Computed properties of Zn4SnS5 (R-3m)

Zn4SnS5 was modelled from Pb4SnS5 (Cm; itself made from PbS by substitution) by replacing Pb by Zn.

How was it computed?
Structure relaxed by r2SCAN in the program VASP. Relaxed separately: PBEsol (VASP) and the machine-learned potential MACE-MPA-0.

Computing times, on virtual CPUs of a shared Intel Xeon server
Method | k-points | One run
r2SCAN (VASP) | 10×10×10 | 3.7 min on 16 CPUs
PBEsol (VASP) | 10×10×10 | 4.1 min on 2 CPUs
MACE-MPA-0 | n/a | under 1 s on 1 CPU
One run is the wall time to compute the 10-atom cell from scratch, at fixed geometry with those k-points, plus any analysis of its bands, orbitals and charges, which differs between methods.

A machine-learned potential finds that this structure, once disturbed, distorts and gains at least 104 meV per atom. The formation energy's elemental references include the S8 molecule. The density of states is a broadened average over interpolated bands, and can be 20% or more from the value at the Fermi level itself.

Where are the atoms?
The crystal is trigonal (R-3m). Its primitive cell in POSCAR format:
Zn4SnS5
1.0
3.1748 -1.833 -0.0006
3.1748 1.833 -0.0006
-2.1138 0 15.1782
S Sn Zn
5 1 4
Direct
0.2658 0.2658 0.8862
0.8689 0.8689 0.6956
0.472 0.472 0.5049
0.0766 0.0766 0.3186
0.6612 0.6612 0.0725
0.3689 0.3689 0.1956
0.9633 0.9633 0.9788
0.5669 0.5669 0.7896
0.1709 0.1709 0.6015
0.7745 0.7745 0.4124

What does the calculation predict?
Method | Formation energy (eV/atom) | Volume per atom (Å³) | Density of states at E_F (states/eV per atom)
r2SCAN | −0.586 | 17.66 | 0.11
PBEsol | −0.512 | 17.16 | 0.13
MACE-MPA-0 | −0.457 | 18.00 | n/a

It has no band gap in r2SCAN, and the states at the Fermi level are mainly S p and Zn s.

What is known of its stability?
At 0 K, MACE-MPA-0 finds it unstable, with imaginary vibration at the zone centre (down to 61i cm⁻¹).